Relaxed structures: LiGaF4

In LiGaF4, every Ga atom was replaced by Al, Sc, Sb or Tl. Each began in the structure of LiGaF4, and the atoms and the lattice relaxed within its symmetry.

LiScF4 (R-3m), held on the lattice of LiGaF4, relaxed in PBE (VASP):
{"group": "R-3m", "cell": {"a": 3.693, "c": 16.072}, "sites": [["F", "6c", 0, 0, 0.1222], ["F", "6c", 0, 0, 0.3663], ["Li", "3b", 0, 0, 0.5], ["Sc", "3a", 0, 0, 0]]}
